Relaxed structures: Ta3NbWMo3

Biaxial strain was applied to Ta3NbWMo3 in the (001) plane. Positive strain is tensile. Indices refer to the conventional cell of the ordered crystal (Cmm2). The atoms and the rest of the lattice relaxed, so that the only stress is the imposed one.

Ta3NbWMo3 (Cmm2), -0.5% biaxial strain in the (001) plane, relaxed in PBE (Quantum ESPRESSO):
{"group": "Cmm2", "cell": {"a": 3.218, "b": 4.609, "c": 18.108}, "sites": [["Mo", "2a", 0, 0, 0.5009], ["Mo", "2a", 0, 0, 0.75], ["Mo", "2a", 0, 0, 0.9989], ["Nb", "2b", 0, 0.5, 0.1238], ["Ta", "2b", 0, 0.5, 0.3762], ["Ta", "2b", 0, 0.5, 0.6254], ["Ta", "2b", 0, 0.5, 0.8746], ["W", "2a", 0, 0, 0.2502]]}

Ta3NbWMo3 (Cmm2), +0.5% biaxial strain in the (001) plane, relaxed in PBE (Quantum ESPRESSO):
{"group": "Cmm2", "cell": {"a": 3.251, "b": 4.656, "c": 17.923}, "sites": [["Mo", "2a", 0, 0, 0.5008], ["Mo", "2a", 0, 0, 0.75], ["Mo", "2a", 0, 0, 0.999], ["Nb", "2b", 0, 0.5, 0.1238], ["Ta", "2b", 0, 0.5, 0.3762], ["Ta", "2b", 0, 0.5, 0.6254], ["Ta", "2b", 0, 0.5, 0.8746], ["W", "2a", 0, 0, 0.2502]]}

Ta3NbWMo3 (Cmm2), +1% biaxial strain in the (001) plane, relaxed in PBE (Quantum ESPRESSO):
{"group": "Cmm2", "cell": {"a": 3.267, "b": 4.679, "c": 17.835}, "sites": [["Mo", "2a", 0, 0, 0.5008], ["Mo", "2a", 0, 0, 0.75], ["Mo", "2a", 0, 0, 0.999], ["Nb", "2b", 0, 0.5, 0.1238], ["Ta", "2b", 0, 0.5, 0.3762], ["Ta", "2b", 0, 0.5, 0.6254], ["Ta", "2b", 0, 0.5, 0.8746], ["W", "2a", 0, 0, 0.2502]]}

Ta3NbWMo3 (Cmm2), +1% biaxial strain in the (001) plane, other dimensions held, relaxed in PBE (Quantum ESPRESSO):
{"group": "Cmm2", "cell": {"a": 3.267, "b": 4.679, "c": 18.015}, "sites": [["Mo", "2a", 0, 0, 0.5008], ["Mo", "2a", 0, 0, 0.75], ["Mo", "2a", 0, 0, 0.9989], ["Nb", "2b", 0, 0.5, 0.1239], ["Ta", "2b", 0, 0.5, 0.3762], ["Ta", "2b", 0, 0.5, 0.6253], ["Ta", "2b", 0, 0.5, 0.8746], ["W", "2a", 0, 0, 0.2503]]}
